Relaxed structures: Mg2SnHg2Te5

In Mg2SnHg2Te5, every Te atom was replaced by S or Se. Each began in the structure of Mg2SnHg2Te5, and the atoms and the lattice relaxed within its symmetry.

Mg2SnHg2Te5 (R3m), unstable to distortion according to a learned potential, relaxed in r2SCAN (VASP):
{"group": "R3m", "cell": {"a": 4.303, "c": 53.116}, "sites": [["Hg", "3a", 0, 0, 0.3987], ["Hg", "3a", 0, 0, 0.7962], ["Mg", "3a", 0, 0, 0.0007], ["Mg", "3a", 0, 0, 0.6034], ["Sn", "3a", 0, 0, 0.2004], ["Te", "3a", 0, 0, 0.0992], ["Te", "3a", 0, 0, 0.3002], ["Te", "3a", 0, 0, 0.5001], ["Te", "3a", 0, 0, 0.697], ["Te", "3a", 0, 0, 0.904]]}

Mg2SnHg2Te5 (R3m), unstable to distortion according to a learned potential, relaxed in PBEsol (VASP):
{"group": "R3m", "cell": {"a": 4.257, "c": 52.485}, "sites": [["Hg", "3a", 0, 0, 0.3988], ["Hg", "3a", 0, 0, 0.7965], ["Mg", "3a", 0, 0, 0.0007], ["Mg", "3a", 0, 0, 0.6032], ["Sn", "3a", 0, 0, 0.2001], ["Te", "3a", 0, 0, 0.0993], ["Te", "3a", 0, 0, 0.3005], ["Te", "3a", 0, 0, 0.4994], ["Te", "3a", 0, 0, 0.6978], ["Te", "3a", 0, 0, 0.9037]]}

Mg2SnHg2S5 (R3m), unstable to distortion according to a learned potential, relaxed in PBEsol (VASP):
{"group": "R3m", "cell": {"a": 3.821, "c": 47.173}, "sites": [["Hg", "3a", 0, 0, 0.3971], ["Hg", "3a", 0, 0, 0.7972], ["Mg", "3a", 0, 0, 0.6041], ["Mg", "3a", 0, 0, 0.9994], ["S", "3a", 0, 0, 0.0982], ["S", "3a", 0, 0, 0.3007], ["S", "3a", 0, 0, 0.5], ["S", "3a", 0, 0, 0.6953], ["S", "3a", 0, 0, 0.9064], ["Sn", "3a", 0, 0, 0.2015]]}

Mg2SnHg2Se5 (R3m), unstable to distortion according to a learned potential, relaxed in PBEsol (VASP):
{"group": "R3m", "cell": {"a": 3.992, "c": 49.119}, "sites": [["Hg", "3a", 0, 0, 0.2028], ["Hg", "3a", 0, 0, 0.6022], ["Mg", "3a", 0, 0, 0.0002], ["Mg", "3a", 0, 0, 0.3963], ["Se", "3a", 0, 0, 0.0946], ["Se", "3a", 0, 0, 0.3039], ["Se", "3a", 0, 0, 0.5003], ["Se", "3a", 0, 0, 0.6995], ["Se", "3a", 0, 0, 0.9014], ["Sn", "3a", 0, 0, 0.799]]}
